Computed properties of Sr2Ca4TeSe5 (C2/m)

Sr2Ca4TeSe5 was built from SrCa2Te3 (P-3m1) by replacing 83.3% of the Te by Se in an ordered pattern.

Structure relaxed by HSE06 in our DFT code. Also run on that structure: mBEEF (VASP) and the hybrid DSH (our DFT code). Relaxed separately: r2SCAN (our DFT code).

Computing times, on virtual CPUs of a shared AMD EPYC server
Method | k-points | One run
HSE06 (our DFT code) | 6×6×6 | 67 s on 16 CPUs
r2SCAN (our DFT code) | 6×6×6 | 2.3 min on 2 CPUs
mBEEF (VASP) | 6×6×6 | not given
DSH (our DFT code) | 3×3×3 | 2.1 min on 2 CPUs
One run is the wall time to compute the 12-atom cell from scratch, at fixed geometry with those k-points, plus any analysis of its bands, orbitals and charges, which differs between methods. One run of DSH (our DFT code) leaves out the run for its permittivity.

Spin-orbit coupling is left out of the properties listed below, though the crystal holds Te. mBEEF is a meta-GGA that was fitted to molecules, solids and adsorption together. mBEEF typically makes a semiconductor's gap 0.5 eV too narrow. DSH is the doubly screened hybrid on PBE, with full exact exchange at short range, a share 1/ε∞ at long range, and a range that follows from the valence electrons' density. By the cell's electronic permittivity in PBEsol, 1/ε∞ is 17.2%.

The crystal is monoclinic (C2/m). Its primitive cell in POSCAR format:
Sr2Ca4TeSe5
1.0
-2.1651 3.75 0
-6.5039 -3.755 0.0011
4.3331 0.0017 10.6086
Ca Sr Se Te
4 2 5 1
Direct
0.6672 0.0099 0.3345
0.1644 0.4878 0.3287
0.3356 0.0122 0.6713
0.8328 0.4901 0.6655
0.9985 0.9942 0.9971
0.5015 0.5058 0.0029
0.25 0.25 0.5
0.9142 0.2493 0.8283
0.4117 0.7431 0.8235
0.0883 0.7569 0.1765
0.5858 0.2507 0.1717
0.75 0.75 0.5

Sr has 6 Se at 3.10 to 3.12 Å.

At 0 K, PBEsol in our DFT code finds no imaginary vibration at the zone centre. Its HSE06 energy of mixing from SrCa2Te3 and SrCa2Se3 in the P-3m1 structure is +11 meV/atom.

Property | Method and value
Band gap (eV) | HSE06 gives 2.68, r2SCAN gives 2.27, mBEEF gives 2.61, DSH gives 3.17
Formation energy (eV/atom) | HSE06 gives −2.152, r2SCAN gives −2.260
Volume per atom (Å³) | HSE06 gives 28.75, r2SCAN gives 28.72
Harmonic-mean hole mass (m_e) | r2SCAN gives 0.48, mBEEF gives 0.54

In HSE06 the gap is indirect.